Relaxed structures: SrCaTe4

The amount of Lu in SrCaTe4 was varied, by putting it in place of one Sr atom in cells of 48 and 24 atoms. In each cell the atoms and the lattice relaxed.

SrCaTe4 (P4/nbm), relaxed in vdW-DF2 (VASP):
{"group": "P4/nbm", "origin": 2, "cell": {"a": 7.177, "c": 8.458}, "sites": [["Ca", "2b", 0.25, 0.25, 0.5], ["Sr", "2a", 0.25, 0.25, 0], ["Te", "8m", 0.1064, 0.6064, 0.2607]]}

Lu substituting for Sr in SrCaTe4 (P4/nbm), 12.5% Lu, relaxed in r2SCAN (VASP):
{"group": "I422", "cell": {"a": 13.926, "c": 16.364}, "sites": [["Ca", "4d", 0, 0.5, 0.25], ["Ca", "4e", 0, 0, 0.2486], ["Ca", "8j", 0.2467, 0.2533, 0.75], ["Lu", "2a", 0, 0, 0], ["Sr", "2b", 0, 0, 0.5], ["Sr", "4c", 0, 0.5, 0], ["Sr", "8g", 0.2484, 0.2484, 0.5], ["Te", "16k", 0.0612, 0.1702, 0.1203], ["Te", "16k", 0.0658, 0.1778, 0.6324], ["Te", "16k", 0.0738, 0.3222, 0.8718], ["Te", "16k", 0.0748, 0.3227, 0.3672]]}

Lu substituting for Sr in SrCaTe4 (P4/nbm), 12.5% Lu, relaxed in PBEsol (VASP):
{"group": "I422", "cell": {"a": 13.656, "c": 16.15}, "sites": [["Ca", "4d", 0, 0.5, 0.25], ["Ca", "4e", 0, 0, 0.2506], ["Ca", "8j", 0.2476, 0.2524, 0.75], ["Lu", "2a", 0, 0, 0], ["Sr", "2b", 0, 0, 0.5], ["Sr", "4c", 0, 0.5, 0], ["Sr", "8g", 0.2497, 0.2497, 0.5], ["Te", "16k", 0.0616, 0.1687, 0.1217], ["Te", "16k", 0.0695, 0.1774, 0.632], ["Te", "16k", 0.0748, 0.3246, 0.8707], ["Te", "16k", 0.0767, 0.324, 0.3675]]}

Lu substituting for Sr in SrCaTe4 (P4/nbm), 12.5% Lu, relaxed in vdW-DF2 (VASP):
{"group": "I422", "cell": {"a": 14.343, "c": 16.78}, "sites": [["Ca", "4d", 0, 0.5, 0.25], ["Ca", "4e", 0, 0, 0.2495], ["Ca", "8j", 0.2463, 0.2537, 0.75], ["Lu", "2a", 0, 0, 0], ["Sr", "2b", 0, 0, 0.5], ["Sr", "4c", 0, 0.5, 0], ["Sr", "8g", 0.2485, 0.2485, 0.5], ["Te", "16k", 0.063, 0.1705, 0.121], ["Te", "16k", 0.0684, 0.1775, 0.6321], ["Te", "16k", 0.0749, 0.3227, 0.8719], ["Te", "16k", 0.076, 0.3228, 0.3673]]}

Lu substituting for Sr in SrCaTe4 (P4/nbm), 12.5% Lu, relaxed in HSE06 (VASP):
{"group": "I422", "cell": {"a": 13.86, "c": 16.33}, "sites": [["Ca", "4d", 0, 0.5, 0.25], ["Ca", "4e", 0, 0, 0.2481], ["Ca", "8j", 0.247, 0.253, 0.75], ["Lu", "2a", 0, 0, 0], ["Sr", "2b", 0, 0, 0.5], ["Sr", "4c", 0, 0.5, 0], ["Sr", "8g", 0.2482, 0.2482, 0.5], ["Te", "16k", 0.0621, 0.1713, 0.1202], ["Te", "16k", 0.0664, 0.178, 0.6327], ["Te", "16k", 0.0727, 0.3216, 0.8718], ["Te", "16k", 0.0734, 0.3222, 0.3672]]}

Lu substituting for Sr in SrCaTe4 (P4/nbm), 25% Lu, relaxed in r2SCAN (VASP):
{"group": "I422", "cell": {"a": 9.821, "c": 16.255}, "sites": [["Ca", "4d", 0, 0.5, 0.25], ["Ca", "4e", 0, 0, 0.2524], ["Lu", "2a", 0, 0, 0], ["Sr", "2b", 0, 0, 0.5], ["Sr", "4c", 0, 0.5, 0], ["Te", "16k", 0.0981, 0.2544, 0.3698], ["Te", "16k", 0.112, 0.2269, 0.8779]]}

Lu substituting for Sr in SrCaTe4 (P4/nbm), 25% Lu, relaxed in PBEsol (VASP):
{"group": "I422", "cell": {"a": 9.644, "c": 16.017}, "sites": [["Ca", "4d", 0, 0.5, 0.25], ["Ca", "4e", 0, 0, 0.2522], ["Lu", "2a", 0, 0, 0], ["Sr", "2b", 0, 0, 0.5], ["Sr", "4c", 0, 0.5, 0], ["Te", "16k", 0.0955, 0.253, 0.3692], ["Te", "16k", 0.1094, 0.2281, 0.8778]]}

Lu substituting for Sr in SrCaTe4 (P4/nbm), 25% Lu, relaxed in vdW-DF2 (VASP):
{"group": "I422", "cell": {"a": 10.123, "c": 16.698}, "sites": [["Ca", "4d", 0, 0.5, 0.25], ["Ca", "4e", 0, 0, 0.2526], ["Lu", "2a", 0, 0, 0], ["Sr", "2b", 0, 0, 0.5], ["Sr", "4c", 0, 0.5, 0], ["Te", "16k", 0.094, 0.2565, 0.3695], ["Te", "16k", 0.112, 0.2271, 0.8773]]}

Lu substituting for Sr in SrCaTe4 (P4/nbm), 25% Lu, relaxed in HSE06 (VASP):
{"group": "I422", "cell": {"a": 9.784, "c": 16.239}, "sites": [["Ca", "4d", 0, 0.5, 0.25], ["Ca", "4e", 0, 0, 0.2519], ["Lu", "2a", 0, 0, 0], ["Sr", "2b", 0, 0, 0.5], ["Sr", "4c", 0, 0.5, 0], ["Te", "16k", 0.0979, 0.2553, 0.3699], ["Te", "16k", 0.1149, 0.2272, 0.8777]]}
